Relaxed structures: Cd3HgS4

In Cd3HgS4, one Hg atom in 4 was replaced by Mg, Ga or In. All runs used one cell of 32 atoms, in which the atoms and the lattice relaxed.

Cd3HgS4 (Pm), relaxed in r2SCAN:
{"group": "Pm", "cell": {"a": 6.787, "b": 4.173, "c": 7.219, "beta": 90.01}, "sites": [["Cd", "1a", 0.5012, 0, 0.1663], ["Cd", "1a", 0.9985, 0, 0.8324], ["Cd", "1b", 0.5002, 0.5, 0.6673], ["Hg", "1b", 0.9994, 0.5, 0.3339], ["S", "1a", 0.125, 0, 0.1644], ["S", "1a", 0.6233, 0, 0.8329], ["S", "1b", 0.1241, 0.5, 0.6693], ["S", "1b", 0.6203, 0.5, 0.3335]]}

Cd3HgS4 (Pm), relaxed in r2SCAN+D4:
{"group": "Pm", "cell": {"a": 6.762, "b": 4.157, "c": 7.19, "beta": 90.01}, "sites": [["Cd", "1a", 0.5012, 0, 0.1663], ["Cd", "1a", 0.9985, 0, 0.8324], ["Cd", "1b", 0.5001, 0.5, 0.6673], ["Hg", "1b", 0.9993, 0.5, 0.3339], ["S", "1a", 0.1251, 0, 0.1644], ["S", "1a", 0.6233, 0, 0.8329], ["S", "1b", 0.1242, 0.5, 0.6694], ["S", "1b", 0.6203, 0.5, 0.3335]]}

Cd3HgS4 (Pm), relaxed in HSE06:
{"group": "Pm", "cell": {"a": 6.791, "b": 4.177, "c": 7.226, "beta": 90.0}, "sites": [["Cd", "1a", 0.5009, 0, 0.1665], ["Cd", "1a", 0.9987, 0, 0.8326], ["Cd", "1b", 0.5002, 0.5, 0.667], ["Hg", "1b", 0.9996, 0.5, 0.3338], ["S", "1a", 0.1244, 0, 0.1651], ["S", "1a", 0.6231, 0, 0.833], ["S", "1b", 0.1238, 0.5, 0.6685], ["S", "1b", 0.6213, 0.5, 0.3334]]}

Cd3HgS4 (Pm), relaxed in r2SCANh+SOC:
{"group": "Pm", "cell": {"a": 6.767, "b": 4.162, "c": 7.198, "beta": 90.0}, "sites": [["Cd", "1a", 0.5009, 0, 0.1667], ["Cd", "1a", 0.9987, 0, 0.8325], ["Cd", "1b", 0.5002, 0.5, 0.6669], ["Hg", "1b", 0.9994, 0.5, 0.3337], ["S", "1a", 0.1242, 0, 0.1656], ["S", "1a", 0.623, 0, 0.8331], ["S", "1b", 0.1238, 0.5, 0.6682], ["S", "1b", 0.6217, 0.5, 0.3334]]}

Mg substituting for Hg in Cd3HgS4 (Pm), 1 in 4, relaxed in r2SCAN:
32
Lattice="-6.7671 0 7.2028 6.7672 0 7.2029 -6.7672 8.3178 -0.0001" pbc="T T T"
Cd -0.004 0.011 1.188
S -2.553 4.148 1.205
Cd -3.414 2.079 2.405
S -5.931 6.247 2.377
Cd -3.38 6.236 2.395
S -2.572 2.079 4.803
Hg -0.014 2.079 4.797
S -9.341 6.245 4.804
Hg -6.764 6.23 4.809
S -2.573 6.232 4.804
Cd -3.412 0.002 6.006
S 0.861 0 6.025
Cd 3.412 0.018 5.994
S -5.963 4.079 5.973
Cd -3.412 4.156 6.006
S 0.861 4.159 6.025
S -2.551 -0.001 8.398
Cd -0.003 0.013 8.418
S 4.215 0.01 8.407
Cd -6.771 4.148 8.391
Cd -0.003 4.146 8.418
S -2.551 4.16 8.398
S -5.907 2.079 9.593
Cd -3.36 2.079 9.619
S -5.93 6.23 9.58
Cd -3.38 6.241 9.598
S 0.801 2.079 9.674
S -2.464 2.079 12.001
Mg -0.003 2.079 11.995
Hg -6.764 6.246 12.011
S 0.804 0.08 13.176
Cd -3.355 4.141 13.197

Mg substituting for Hg in Cd3HgS4 (Pm), 1 in 4, relaxed in PBEsol:
32
Lattice="-6.7121 0 7.1391 6.7122 0 7.1392 -6.7121 8.2422 0" pbc="T T T"
Cd -0.005 0.011 1.181
S -2.53 4.112 1.193
Cd -3.383 2.061 2.382
S -5.881 6.189 2.358
Cd -3.355 6.18 2.374
S -2.548 2.061 4.76
Hg -0.009 2.061 4.759
S -9.262 6.187 4.761
Hg -6.713 6.17 4.763
S -2.55 6.176 4.761
Cd 3.378 0.015 5.943
S -5.907 4.055 5.93
Cd -3.38 0.003 5.954
Cd -3.38 4.118 5.954
S 0.85 4.125 5.968
S -5.862 8.238 5.968
S -2.528 -0.001 8.325
Cd -0.003 0.01 8.34
S 4.182 0.009 8.333
Cd -6.717 4.11 8.32
S -2.528 4.122 8.325
Cd -0.003 4.111 8.34
S -5.862 2.061 9.511
Cd -3.337 2.061 9.531
S -5.881 6.174 9.497
Cd -3.355 6.183 9.513
S 0.801 2.061 9.572
S -2.46 2.061 11.895
Mg -0.003 2.061 11.889
Hg -6.713 6.193 11.902
S 0.806 0.066 13.069
Cd -3.334 4.106 13.082

Mg substituting for Hg in Cd3HgS4 (Pm), 1 in 4, relaxed in r2SCAN+D4:
32
Lattice="-6.7422 0 7.1743 6.7424 0 7.1745 -6.7423 8.2851 -0.0001" pbc="T T T"
Cd -0.004 0.012 1.184
S -2.543 4.132 1.2
Cd -3.403 2.071 2.395
S -5.908 6.223 2.367
Cd -3.368 6.212 2.386
S -2.563 2.071 4.784
Hg -0.015 2.071 4.778
S -9.306 6.221 4.785
Hg -6.74 6.206 4.79
S -2.564 6.207 4.785
S -5.942 4.062 5.949
Cd -3.401 0.002 5.983
S 0.859 0 6.002
Cd 3.401 0.018 5.97
Cd -3.401 4.14 5.983
S 0.859 4.142 6.002
S -2.541 -0.001 8.364
Cd -0.003 0.013 8.385
S 4.199 0.011 8.374
Cd -6.747 4.131 8.358
S -2.541 4.143 8.364
Cd -0.003 4.13 8.385
S -5.908 6.205 9.542
S -5.884 2.071 9.556
Cd -3.347 2.071 9.582
S 0.797 2.071 9.637
Cd -3.368 6.216 9.56
Mg -0.003 2.071 11.947
S -2.453 2.071 11.953
Hg -6.74 6.221 11.964
S 0.801 0.08 13.124
Cd -3.342 4.124 13.144

Mg substituting for Hg in Cd3HgS4 (Pm), 1 in 4, relaxed in HSE06:
32
Lattice="-6.7708 0 7.2104 6.7706 0 7.2102 -6.7707 8.3257 0.0001" pbc="T T T"
Cd -0.004 0.012 1.19
S -2.556 4.153 1.205
Cd -3.413 2.081 2.41
Cd -3.382 6.242 2.399
S -5.936 6.253 2.385
S -2.566 2.081 4.808
Hg -0.008 2.081 4.804
Hg -6.768 6.233 4.811
S -2.569 6.238 4.809
S -9.339 6.25 4.809
Cd -3.41 0.004 6.01
Cd 3.411 0.016 6
S -5.966 4.089 5.979
Cd -3.41 4.159 6.01
S 0.855 4.165 6.025
S -5.916 8.323 6.025
S -2.554 -0.001 8.407
Cd -0.003 0.011 8.426
S 4.215 0.01 8.415
Cd -6.775 4.151 8.4
S -2.554 4.164 8.407
Cd -0.003 4.151 8.426
S -5.914 2.081 9.608
Cd -3.362 2.081 9.629
S -5.936 6.236 9.595
Cd -3.382 6.246 9.61
S 0.801 2.081 9.682
S -2.468 2.081 12.015
Mg -0.002 2.081 12.009
Hg -6.768 6.256 12.022
S 0.805 0.074 13.189
Cd -3.36 4.147 13.211

Mg substituting for Hg in Cd3HgS4 (Pm), 1 in 4, relaxed in r2SCANh+SOC:
32
Lattice="-6.7497 0 7.1848 6.7495 0 7.1847 -6.7496 8.2971 0.0001" pbc="T T T"
Cd -0.004 0.009 1.187
S -2.548 4.139 1.2
Cd -3.401 2.074 2.4
S -5.917 6.23 2.38
Cd -3.372 6.221 2.392
S -2.556 2.074 4.792
Hg -0.012 2.074 4.786
S -9.307 6.228 4.793
Hg -6.748 6.213 4.797
S -2.557 6.217 4.793
Cd -3.4 0.002 5.989
Cd 3.399 0.016 5.977
S -5.947 4.077 5.957
Cd -3.4 4.147 5.989
S 0.851 4.15 6
S -5.899 8.296 6
S -2.546 0 8.377
Cd -0.002 0.012 8.394
S 4.202 0.009 8.384
Cd -6.754 4.139 8.372
S -2.546 4.149 8.377
Cd -0.002 4.137 8.394
S -5.897 2.074 9.577
Cd -3.354 2.074 9.596
S 0.8 2.074 9.647
S -5.917 6.216 9.565
Cd -3.372 6.225 9.577
S -2.459 2.074 11.972
Mg -0.002 2.074 11.965
Hg -6.748 6.233 11.982
S 0.802 0.071 13.142
Cd -3.351 4.132 13.162

Ga substituting for Hg in Cd3HgS4 (Pm), 1 in 4, relaxed in r2SCAN:
32
Lattice="-6.7694 0 7.1845 6.7754 0 7.1902 -6.7724 8.3569 -0.0029" pbc="T T T"
Cd -0.003 0.06 1.173
S -2.553 4.147 1.231
S -5.939 6.306 2.316
Cd -3.426 2.089 2.44
Cd -3.392 6.262 2.385
S -2.552 2.089 4.807
Hg 0.029 2.089 4.817
S -2.603 6.246 4.799
S -9.375 6.29 4.796
Hg -6.781 6.36 4.756
S -6.036 4.002 5.867
Cd -3.444 0.028 5.971
Cd 3.46 0 6.004
Cd -3.444 4.151 5.971
S 0.913 0.016 6.057
S 0.913 4.163 6.057
S 4.222 0.032 8.422
Cd -6.773 4.119 8.358
S -2.564 4.187 8.366
Cd -0.021 4.186 8.42
S -9.337 8.349 8.363
Cd -6.794 8.35 8.417
S -5.936 6.23 9.503
S -5.863 2.089 9.577
Cd -3.322 2.089 9.573
Cd -3.389 6.273 9.572
S 0.743 2.089 9.783
Hg -6.778 6.176 11.943
S -2.328 2.089 11.977
Ga 0.008 2.089 11.991
S 0.739 0.177 13.057
Cd -3.309 4.179 13.189

Ga substituting for Hg in Cd3HgS4 (Pm), 1 in 4, relaxed in PBEsol:
32
Lattice="-6.7155 0 7.1238 6.7193 0 7.1273 -6.7174 8.2689 -0.0018" pbc="T T T"
Cd -0.007 0.056 1.169
S -2.533 4.106 1.217
S -5.89 6.237 2.308
Cd -3.4 2.067 2.417
Cd -3.366 6.197 2.366
Hg -6.728 6.272 4.718
S -2.524 2.067 4.762
Hg 0.031 2.067 4.775
S -9.291 6.222 4.755
S -2.573 6.181 4.756
S -5.979 3.982 5.83
Cd -3.411 0.028 5.921
Cd -3.411 4.107 5.921
Cd -3.296 8.268 5.949
S 0.896 0.007 5.996
S 0.896 4.128 5.996
S 4.186 0.029 8.345
Cd -6.722 4.079 8.292
S -2.543 4.143 8.294
Cd -0.022 4.143 8.342
S -9.26 8.26 8.292
Cd -6.739 8.26 8.34
S -5.888 6.166 9.434
S -5.82 2.067 9.5
Cd -3.299 2.067 9.49
Cd -3.364 6.207 9.492
S 0.744 2.067 9.678
Hg -6.726 6.132 11.843
S -2.33 2.067 11.874
Ga 0.006 2.067 11.886
S 0.741 0.152 12.957
Cd -3.294 4.136 13.075

Ga substituting for Hg in Cd3HgS4 (Pm), 1 in 4, relaxed in r2SCAN+D4:
32
Lattice="-6.7451 0 7.1526 6.7521 0 7.1592 -6.7486 8.323 -0.0033" pbc="T T T"
Cd -0.002 0.059 1.167
S -2.542 4.129 1.227
S -5.917 6.28 2.304
Cd -3.417 2.081 2.427
Cd -3.38 6.236 2.375
Hg -6.757 6.336 4.737
S -2.546 2.081 4.787
Hg 0.02 2.081 4.795
S -2.592 6.221 4.78
S -9.34 6.264 4.776
S -6.015 3.99 5.839
Cd -3.436 0.025 5.946
Cd -3.436 4.136 5.946
S 0.914 0.019 6.03
Cd 3.451 0.003 5.977
S 0.914 4.142 6.03
Cd -6.747 4.102 8.32
S -2.554 4.17 8.329
S -9.303 8.314 8.326
S 4.21 0.032 8.386
Cd -0.021 4.168 8.382
Cd -6.77 8.317 8.379
S -5.841 2.081 9.536
Cd -3.309 2.081 9.532
S -5.913 6.205 9.46
Cd -3.376 6.249 9.531
S 0.742 2.081 9.737
S -2.318 2.081 11.924
Ga 0.01 2.081 11.937
Hg -6.753 6.148 11.893
S 0.737 0.172 12.999
Cd -3.294 4.159 13.13

In substituting for Hg in Cd3HgS4 (Pm), 1 in 4, relaxed in r2SCAN:
32
Lattice="-6.807 0 7.2302 6.8126 0 7.2356 -6.8098 8.3848 -0.0027" pbc="T T T"
Cd -0.005 0.02 1.221
S -2.559 4.18 1.223
Cd -3.395 2.096 2.421
S -5.96 6.299 2.357
Cd -3.408 6.282 2.405
S -2.595 2.096 4.829
Hg 0 2.096 4.832
S -9.414 6.296 4.819
S -2.604 6.281 4.822
Hg -6.827 6.374 4.781
Cd -3.404 0.005 6.027
S -5.995 4.157 6
Cd -3.404 4.187 6.027
Cd -3.378 8.366 6.048
S 0.885 0.015 6.068
S 0.885 4.178 6.068
S -2.569 4.198 8.439
Cd -0.023 4.215 8.437
S -9.379 8.379 8.436
Cd -6.833 8.362 8.435
S 4.254 0.012 8.459
Cd -6.812 4.172 8.452
S -5.937 2.096 9.627
Cd -3.392 2.096 9.615
S -5.958 6.278 9.59
Cd -3.405 6.295 9.638
S 0.816 2.096 9.685
Hg -6.824 6.203 12.014
S -2.501 2.096 12.053
In 0.023 2.096 12.068
S 0.818 0.036 13.235
Cd -3.376 4.211 13.281

In substituting for Hg in Cd3HgS4 (Pm), 1 in 4, relaxed in PBEsol:
32
Lattice="-6.7495 0 7.1647 6.7538 0 7.1687 -6.7517 8.3012 -0.002" pbc="T T T"
Cd -0.009 0.018 1.213
S -2.538 4.141 1.21
S -5.91 6.235 2.344
Cd -3.367 2.075 2.398
Cd -3.381 6.221 2.383
Hg -6.769 6.294 4.74
S -2.562 2.075 4.783
Hg 0.007 2.075 4.787
S -9.327 6.232 4.774
S -2.575 6.219 4.776
Cd -3.371 0.007 5.972
S 0.87 0.009 6.006
S -5.935 4.132 5.956
Cd -3.371 4.144 5.972
S 0.87 4.142 6.006
Cd -3.357 8.281 5.993
S 4.215 0.01 8.379
Cd -6.758 4.132 8.378
S -2.547 4.157 8.362
Cd -0.023 4.174 8.358
S -9.299 8.295 8.36
Cd -6.775 8.278 8.356
S -5.89 2.075 9.542
Cd -3.366 2.075 9.527
S -5.908 6.217 9.511
S 0.815 2.075 9.578
Cd -3.379 6.231 9.55
S -2.499 2.075 11.943
Hg -6.767 6.158 11.907
In 0.02 2.075 11.956
S 0.818 0.019 13.124
Cd -3.355 4.17 13.159

In substituting for Hg in Cd3HgS4 (Pm), 1 in 4, relaxed in r2SCAN+D4:
32
Lattice="-6.7826 0 7.1993 6.7889 0 7.2053 -6.7857 8.3516 -0.003" pbc="T T T"
Cd -0.004 0.02 1.216
S -2.548 4.164 1.218
S -5.938 6.273 2.346
Cd -3.384 2.088 2.409
Cd -3.396 6.257 2.395
S -2.589 2.088 4.81
Hg -0.007 2.088 4.81
S -9.38 6.271 4.799
S -2.594 6.257 4.802
Hg -6.804 6.351 4.761
Cd -3.393 0.004 6.003
S 0.884 0.017 6.041
S -5.973 4.144 5.974
Cd -3.393 4.172 6.003
S 0.884 4.159 6.041
Cd -3.365 8.335 6.022
S 4.241 0.012 8.424
Cd -6.787 4.156 8.416
S -2.56 4.182 8.404
Cd -0.023 4.198 8.401
S -9.345 8.346 8.401
Cd -6.809 8.33 8.398
S -5.935 6.255 9.548
S -5.915 2.088 9.586
Cd -3.38 2.088 9.576
S 0.814 2.088 9.641
Cd -3.392 6.271 9.597
S -2.491 2.088 12.002
In 0.025 2.088 12.018
Hg -6.8 6.176 11.963
S 0.816 0.031 13.179
Cd -3.362 4.193 13.225

In substituting for Hg in Cd3HgS4 (Pm), 1 in 4, relaxed in HSE06:
32
Lattice="-6.8143 0 7.2515 6.8116 0 7.249 -6.8129 8.3839 0.0012" pbc="T T T"
Cd -0.009 0.014 1.227
S -2.565 4.184 1.22
Cd -3.393 2.096 2.424
S -5.969 6.294 2.382
Cd -3.411 6.283 2.414
S -2.581 2.096 4.836
Hg 0.01 2.096 4.84
S -9.409 6.294 4.833
S -2.596 6.282 4.832
Hg -6.829 6.351 4.798
Cd -3.4 0.007 6.042
S -5.996 4.159 6.026
Cd -3.4 4.185 6.042
S 0.866 0.008 6.074
S 0.866 4.184 6.074
Cd -3.394 8.363 6.062
S 4.247 0.008 8.469
Cd -6.823 4.178 8.478
S -2.577 4.196 8.46
Cd -0.026 4.213 8.457
S -9.39 8.38 8.461
Cd -6.838 8.363 8.458
Cd -3.405 2.096 9.641
S -5.97 6.282 9.633
S -5.956 2.096 9.663
S 0.816 2.096 9.704
Cd -3.413 6.293 9.664
Hg -6.83 6.225 12.048
S -2.516 2.096 12.083
In 0.014 2.096 12.092
S 0.815 0.033 13.275
Cd -3.395 4.213 13.312
